Relaxed structures: Pb5Sn2Se7

Films of Pb5Sn2Se7 were cut with (001) or (010) faces. Each has the bulk's composition, and bare surfaces. Indices refer to the conventional cell of the ordered crystal (P-1). On the cubic axes of the simpler crystal in which Sn and Pb aren't told apart, (001) is of the type {210} and (010) is of the type {310}. The in-plane lattice was held at the bulk's, and all atoms relaxed.

Pb5Sn2Se7 (C2/m), relaxed in PBEsol:
{"group": "C2/m", "cell": {"a": 13.555, "b": 6.061, "c": 9.585, "beta": 98.15}, "sites": [["Pb", "2b", 0, 0.5, 0], ["Pb", "4i", 0.0695, 0, 0.7123], ["Pb", "4i", 0.2165, 0, 0.1426], ["Se", "2a", 0, 0, 0], ["Se", "4i", 0.0689, 0.5, 0.7083], ["Se", "4i", 0.1466, 0, 0.4298], ["Se", "4i", 0.2138, 0.5, 0.1481], ["Sn", "4i", 0.1435, 0.5, 0.4292]]}

The (001) surface of Pb5Sn2Se7 (C2/m), 9.5 Å film, relaxed in PBEsol:
14
Lattice="6.0615 -0.0034 0 -3.0302 6.7811 0 0 0 21.1559" pbc="T T F"
Se 0.06 2.744 6.61
Sn 2.868 2.653 6.736
Se 3.021 0.125 7.798
Pb -0.042 0.215 7.879
Se 3.023 4.021 9.128
Pb -0.037 4.123 9.09
Se 0 1.357 10.578
Pb 3.03 1.355 10.578
Se 0.008 5.47 12.028
Pb 3.067 5.367 12.066
Pb 0.041 2.498 13.276
Se 3.039 2.585 13.357
Sn 3.193 0.057 14.42
Se 2.97 6.746 14.546

The (010) surface of Pb5Sn2Se7 (C2/m), 13.4 Å film, relaxed in PBEsol:
28
Lattice="9.5857 -0.0004 0 -0.0005 6.0615 0 0 0 25.5216" pbc="T T F"
Se 1.965 6.054 6.625
Pb 1.972 3.028 6.721
Se 4.658 3.021 7.437
Sn 4.534 6.058 7.529
Pb 7.559 3.026 8.499
Se 7.621 6.055 8.56
Pb 0.87 6.056 9.313
Se 0.908 3.024 9.376
Pb 3.879 3.025 10.335
Se 3.934 6.055 10.28
Se 6.759 3.023 11.183
Sn 6.781 6.056 11.159
Se 0.001 6.055 12.322
Pb 0.036 3.024 12.365
Se 2.875 3.024 13.2
Pb 2.841 6.055 13.156
Se 5.703 6.055 14.339
Sn 5.681 3.023 14.363
Se 8.528 3.024 15.242
Pb 8.583 6.054 15.187
Se 1.968 6.055 16.145
Pb 2.006 3.023 16.209
Se 4.841 3.024 16.962
Pb 4.903 6.053 17.023
Sn 7.928 3.021 17.993
Se 7.804 6.057 18.084
Pb 0.904 6.052 18.801
Se 0.911 3.025 18.896
